Trigonal AgCuAl2 from first principles

AgCuAl2 was built from AuCuAl2 (P-3m1; itself made from SnCu by substitution) by replacing Au by Ag.

Method
VASP relaxed the cell in PBEsol, with PBE PAW potentials (Al, Cu, Ag), a 500 eV cutoff, Gaussian smearing of 0.1 eV. A copy was also relaxed with the machine-learned potential PET-OMAD-S.

Computing times, on virtual CPUs of a shared server
Method | k-points | One run
PBEsol (VASP) | 11×11×7 | not given
r2SCAN (GPAW) | 11×11×7 | 4.1 min on 2 CPUs
PET-OMAD-S | n/a | under 1 s on 1 CPU
One run is the wall time to compute the 4-atom cell from scratch, at fixed geometry with those k-points, plus any analysis of its bands, orbitals and charges, which differs between methods.

A machine-learned potential finds that this structure, once disturbed, distorts and gains at least 72 meV per atom. The density of states is a broadened average over interpolated bands, and can be 20% or more from the value at the Fermi level itself. The Fermi velocity is from interpolated bands, which at times puts it 10 to 20% too low.

Structure
The crystal is trigonal (P-3m1). Its primitive cell in POSCAR format:
AgCuAl2
1.0
3.8031 0 0
-1.9016 3.2936 0
0 0 5.2992
Al Cu Ag
2 1 1
Direct
0.3333 0.6667 0.2872
0.6667 0.3333 0.7128
0 0 0.5
0 0 0

Properties
Formation energy (eV/atom): PBEsol gives 0.012, PET-OMAD-S gives 0.014
Volume per atom (Å³): PBEsol gives 16.59, PET-OMAD-S gives 16.76
Density of states at E_F (states/eV per atom): PBEsol gives 0.38
Highest phonon at Γ (cm⁻¹): PBEsol gives 276, PET-OMAD-S gives 274
Mean Fermi velocity (10⁵ m/s): PBEsol gives 10.0

It has no band gap in PBEsol. The force field EAM disagrees on the volume per atom, giving 18.25 Å³.

Stability
At 0 K, PBEsol finds no imaginary vibration at the zone centre, though PET-OMAD-S finds it unstable against strain.